Relaxed structures: YSc4Ir5

In YSc4Ir5, one Sc atom in 16 (8-fold site) was replaced by Mg, Hf or Ta. All runs used one cell of 40 atoms, in which the atoms and the lattice relaxed.

YSc4Ir5 (P4/mmm), relaxed in SOGGA11 (VASP):
{"group": "P4/mmm", "cell": {"a": 3.197, "c": 17.2}, "sites": [["Ir", "1d", 0.5, 0.5, 0.5], ["Ir", "2h", 0.5, 0.5, 0.1124], ["Ir", "2h", 0.5, 0.5, 0.3059], ["Sc", "2g", 0, 0, 0.2068], ["Sc", "2g", 0, 0, 0.4023], ["Y", "1a", 0, 0, 0]]}

Mg substituting for Sc (8-fold site) in YSc4Ir5 (P4/mmm), 1 in 16, relaxed in r2SCAN (our DFT code):
{"group": "I4mm", "cell": {"a": 6.357, "c": 33.835}, "sites": [["Ir", "8c", 0.2493, 0.2493, 0.0574], ["Ir", "8c", 0.2494, 0.2494, 0.3464], ["Ir", "8c", 0.2495, 0.2495, 0.7497], ["Ir", "8c", 0.2496, 0.2496, 0.6536], ["Ir", "8c", 0.2499, 0.2499, 0.443], ["Mg", "2a", 0, 0, 0.2014], ["Sc", "2a", 0, 0, 0.1054], ["Sc", "2a", 0, 0, 0.2972], ["Sc", "2a", 0, 0, 0.3959], ["Sc", "2a", 0, 0, 0.6044], ["Sc", "2a", 0, 0, 0.7012], ["Sc", "2a", 0, 0, 0.7981], ["Sc", "2a", 0, 0, 0.8959], ["Sc", "4b", 0, 0.5, 0.1044], ["Sc", "4b", 0, 0.5, 0.2013], ["Sc", "4b", 0, 0.5, 0.2981], ["Sc", "4b", 0, 0.5, 0.396], ["Y", "2a", 0, 0, 0.0003], ["Y", "2a", 0, 0, 0.5004], ["Y", "4b", 0, 0.5, 0.0002]]}

Mg substituting for Sc (8-fold site) in YSc4Ir5 (P4/mmm), 1 in 16, relaxed in PBEsol (our DFT code):
{"group": "I4mm", "cell": {"a": 6.304, "c": 33.652}, "sites": [["Ir", "8c", 0.2492, 0.2492, 0.7498], ["Ir", "8c", 0.2493, 0.2493, 0.0571], ["Ir", "8c", 0.2493, 0.2493, 0.6534], ["Ir", "8c", 0.2494, 0.2494, 0.3465], ["Ir", "8c", 0.2499, 0.2499, 0.4431], ["Mg", "2a", 0, 0, 0.2014], ["Sc", "2a", 0, 0, 0.1052], ["Sc", "2a", 0, 0, 0.2973], ["Sc", "2a", 0, 0, 0.3959], ["Sc", "2a", 0, 0, 0.6042], ["Sc", "2a", 0, 0, 0.7012], ["Sc", "2a", 0, 0, 0.7982], ["Sc", "2a", 0, 0, 0.896], ["Sc", "4b", 0, 0.5, 0.1043], ["Sc", "4b", 0, 0.5, 0.2013], ["Sc", "4b", 0, 0.5, 0.2981], ["Sc", "4b", 0, 0.5, 0.396], ["Y", "2a", 0, 0, 0.0002], ["Y", "2a", 0, 0, 0.5004], ["Y", "4b", 0, 0.5, 0.0002]]}

Mg substituting for Sc (8-fold site) in YSc4Ir5 (P4/mmm), 1 in 16, relaxed in SOGGA11 (VASP):
{"group": "I4mm", "cell": {"a": 6.391, "c": 34.244}, "sites": [["Ir", "8c", 0.2493, 0.2493, 0.0565], ["Ir", "8c", 0.2494, 0.2494, 0.3467], ["Ir", "8c", 0.2497, 0.2497, 0.7497], ["Ir", "8c", 0.2499, 0.2499, 0.6532], ["Ir", "8c", 0.25, 0.25, 0.4438], ["Mg", "2a", 0, 0, 0.2013], ["Sc", "2a", 0, 0, 0.1047], ["Sc", "2a", 0, 0, 0.2975], ["Sc", "2a", 0, 0, 0.3963], ["Sc", "2a", 0, 0, 0.604], ["Sc", "2a", 0, 0, 0.7011], ["Sc", "2a", 0, 0, 0.7982], ["Sc", "2a", 0, 0, 0.8963], ["Sc", "4b", 0, 0.5, 0.1039], ["Sc", "4b", 0, 0.5, 0.2012], ["Sc", "4b", 0, 0.5, 0.2983], ["Sc", "4b", 0, 0.5, 0.3964], ["Y", "2a", 0, 0, 0.0003], ["Y", "2a", 0, 0, 0.5004], ["Y", "4b", 0, 0.5, 0.0002]]}

Hf substituting for Sc (8-fold site) in YSc4Ir5 (P4/mmm), 1 in 16, relaxed in r2SCAN (our DFT code):
{"group": "I4mm", "cell": {"a": 6.352, "c": 34.185}, "sites": [["Hf", "2a", 0, 0, 0.2014], ["Ir", "8c", 0.2488, 0.2488, 0.2499], ["Ir", "8c", 0.2489, 0.2489, 0.1536], ["Ir", "8c", 0.2497, 0.2497, 0.8467], ["Ir", "8c", 0.2498, 0.2498, 0.5569], ["Ir", "8c", 0.25, 0.25, 0.4429], ["Sc", "2a", 0, 0, 0.1032], ["Sc", "2a", 0, 0, 0.2993], ["Sc", "2a", 0, 0, 0.3962], ["Sc", "2a", 0, 0, 0.6034], ["Sc", "2a", 0, 0, 0.7014], ["Sc", "2a", 0, 0, 0.7991], ["Sc", "2a", 0, 0, 0.8963], ["Sc", "4b", 0, 0.5, 0.1035], ["Sc", "4b", 0, 0.5, 0.2014], ["Sc", "4b", 0, 0.5, 0.299], ["Sc", "4b", 0, 0.5, 0.3962], ["Y", "2a", 0, 0, 0.4997], ["Y", "2a", 0, 0, 0.9999], ["Y", "4b", 0, 0.5, 0.4998]]}

Hf substituting for Sc (8-fold site) in YSc4Ir5 (P4/mmm), 1 in 16, relaxed in PBEsol (our DFT code):
{"group": "I4mm", "cell": {"a": 6.297, "c": 33.998}, "sites": [["Hf", "2a", 0, 0, 0.2013], ["Ir", "8c", 0.2491, 0.2491, 0.2499], ["Ir", "8c", 0.2493, 0.2493, 0.1535], ["Ir", "8c", 0.2498, 0.2498, 0.8467], ["Ir", "8c", 0.2498, 0.2498, 0.5568], ["Ir", "8c", 0.25, 0.25, 0.943], ["Sc", "2a", 0, 0, 0.1032], ["Sc", "2a", 0, 0, 0.2993], ["Sc", "2a", 0, 0, 0.3962], ["Sc", "2a", 0, 0, 0.6034], ["Sc", "2a", 0, 0, 0.7014], ["Sc", "2a", 0, 0, 0.7992], ["Sc", "2a", 0, 0, 0.8963], ["Sc", "4b", 0, 0.5, 0.1035], ["Sc", "4b", 0, 0.5, 0.2013], ["Sc", "4b", 0, 0.5, 0.2991], ["Sc", "4b", 0, 0.5, 0.3963], ["Y", "2a", 0, 0, 0.4997], ["Y", "2a", 0, 0, 0.9999], ["Y", "4b", 0, 0.5, 0.4998]]}

Hf substituting for Sc (8-fold site) in YSc4Ir5 (P4/mmm), 1 in 16, relaxed in SOGGA11 (VASP):
{"group": "I4mm", "cell": {"a": 6.392, "c": 34.5}, "sites": [["Hf", "2a", 0, 0, 0.2012], ["Ir", "8c", 0.248, 0.248, 0.2497], ["Ir", "8c", 0.2481, 0.2481, 0.1534], ["Ir", "8c", 0.2495, 0.2495, 0.5562], ["Ir", "8c", 0.2496, 0.2496, 0.847], ["Ir", "8c", 0.25, 0.25, 0.9438], ["Sc", "2a", 0, 0, 0.1028], ["Sc", "2a", 0, 0, 0.2995], ["Sc", "2a", 0, 0, 0.3966], ["Sc", "2a", 0, 0, 0.6032], ["Sc", "2a", 0, 0, 0.7012], ["Sc", "2a", 0, 0, 0.799], ["Sc", "2a", 0, 0, 0.8967], ["Sc", "4b", 0, 0.5, 0.1032], ["Sc", "4b", 0, 0.5, 0.2012], ["Sc", "4b", 0, 0.5, 0.299], ["Sc", "4b", 0, 0.5, 0.3966], ["Y", "2a", 0, 0, 0.4997], ["Y", "2a", 0, 0, 0.9999], ["Y", "4b", 0, 0.5, 0.4999]]}

Ta substituting for Sc (8-fold site) in YSc4Ir5 (P4/mmm), 1 in 16, relaxed in r2SCAN (our DFT code):
{"group": "I4mm", "cell": {"a": 6.339, "c": 34.252}, "sites": [["Ir", "8c", 0.245, 0.245, 0.2489], ["Ir", "8c", 0.2452, 0.2452, 0.1548], ["Ir", "8c", 0.2494, 0.2494, 0.8463], ["Ir", "8c", 0.2494, 0.2494, 0.5572], ["Ir", "8c", 0.25, 0.25, 0.9428], ["Sc", "2a", 0, 0, 0.103], ["Sc", "2a", 0, 0, 0.2995], ["Sc", "2a", 0, 0, 0.3961], ["Sc", "2a", 0, 0, 0.6034], ["Sc", "2a", 0, 0, 0.7015], ["Sc", "2a", 0, 0, 0.799], ["Sc", "2a", 0, 0, 0.8963], ["Sc", "4b", 0, 0.5, 0.1036], ["Sc", "4b", 0, 0.5, 0.2015], ["Sc", "4b", 0, 0.5, 0.299], ["Sc", "4b", 0, 0.5, 0.3962], ["Ta", "2a", 0, 0, 0.2013], ["Y", "2a", 0, 0, 0], ["Y", "2a", 0, 0, 0.4995], ["Y", "4b", 0, 0.5, 0.4998]]}

Ta substituting for Sc (8-fold site) in YSc4Ir5 (P4/mmm), 1 in 16, relaxed in PBEsol (our DFT code):
{"group": "I4mm", "cell": {"a": 6.279, "c": 34.104}, "sites": [["Ir", "8c", 0.2455, 0.2455, 0.249], ["Ir", "8c", 0.2458, 0.2458, 0.1545], ["Ir", "8c", 0.2494, 0.2494, 0.8465], ["Ir", "8c", 0.2494, 0.2494, 0.557], ["Ir", "8c", 0.25, 0.25, 0.443], ["Sc", "2a", 0, 0, 0.103], ["Sc", "2a", 0, 0, 0.2995], ["Sc", "2a", 0, 0, 0.3962], ["Sc", "2a", 0, 0, 0.6034], ["Sc", "2a", 0, 0, 0.7014], ["Sc", "2a", 0, 0, 0.799], ["Sc", "2a", 0, 0, 0.8964], ["Sc", "4b", 0, 0.5, 0.1035], ["Sc", "4b", 0, 0.5, 0.2014], ["Sc", "4b", 0, 0.5, 0.299], ["Sc", "4b", 0, 0.5, 0.3963], ["Ta", "2a", 0, 0, 0.2012], ["Y", "2a", 0, 0, 0.0001], ["Y", "2a", 0, 0, 0.4995], ["Y", "4b", 0, 0.5, 0.4999]]}

Ta substituting for Sc (8-fold site) in YSc4Ir5 (P4/mmm), 1 in 16, relaxed in SOGGA11 (VASP):
{"group": "I4mm", "cell": {"a": 6.377, "c": 34.597}, "sites": [["Ir", "8c", 0.2439, 0.2439, 0.2487], ["Ir", "8c", 0.244, 0.244, 0.1545], ["Ir", "8c", 0.249, 0.249, 0.5564], ["Ir", "8c", 0.249, 0.249, 0.8467], ["Ir", "8c", 0.25, 0.25, 0.9438], ["Sc", "2a", 0, 0, 0.1024], ["Sc", "2a", 0, 0, 0.2998], ["Sc", "2a", 0, 0, 0.3966], ["Sc", "2a", 0, 0, 0.6032], ["Sc", "2a", 0, 0, 0.7013], ["Sc", "2a", 0, 0, 0.7989], ["Sc", "2a", 0, 0, 0.8968], ["Sc", "4b", 0, 0.5, 0.1033], ["Sc", "4b", 0, 0.5, 0.2013], ["Sc", "4b", 0, 0.5, 0.299], ["Sc", "4b", 0, 0.5, 0.3966], ["Ta", "2a", 0, 0, 0.2011], ["Y", "2a", 0, 0, 0], ["Y", "2a", 0, 0, 0.4995], ["Y", "4b", 0, 0.5, 0.4999]]}

Ta substituting for Sc (8-fold site) in YSc4Ir5 (P4/mmm), 1 in 16, relaxed in HSE06 (our DFT code):
{"group": "I4mm", "cell": {"a": 6.315, "c": 34.274}, "sites": [["Ir", "8c", 0.2448, 0.2448, 0.249], ["Ir", "8c", 0.245, 0.245, 0.1547], ["Ir", "8c", 0.2493, 0.2493, 0.8466], ["Ir", "8c", 0.2494, 0.2494, 0.5568], ["Ir", "8c", 0.25, 0.25, 0.4429], ["Sc", "2a", 0, 0, 0.1025], ["Sc", "2a", 0, 0, 0.2998], ["Sc", "2a", 0, 0, 0.3964], ["Sc", "2a", 0, 0, 0.6029], ["Sc", "2a", 0, 0, 0.7016], ["Sc", "2a", 0, 0, 0.7993], ["Sc", "2a", 0, 0, 0.8966], ["Sc", "4b", 0, 0.5, 0.103], ["Sc", "4b", 0, 0.5, 0.2017], ["Sc", "4b", 0, 0.5, 0.2992], ["Sc", "4b", 0, 0.5, 0.3964], ["Ta", "2a", 0, 0, 0.2017], ["Y", "2a", 0, 0, 0.4992], ["Y", "2a", 0, 0, 0], ["Y", "4b", 0, 0.5, 0.4997]]}
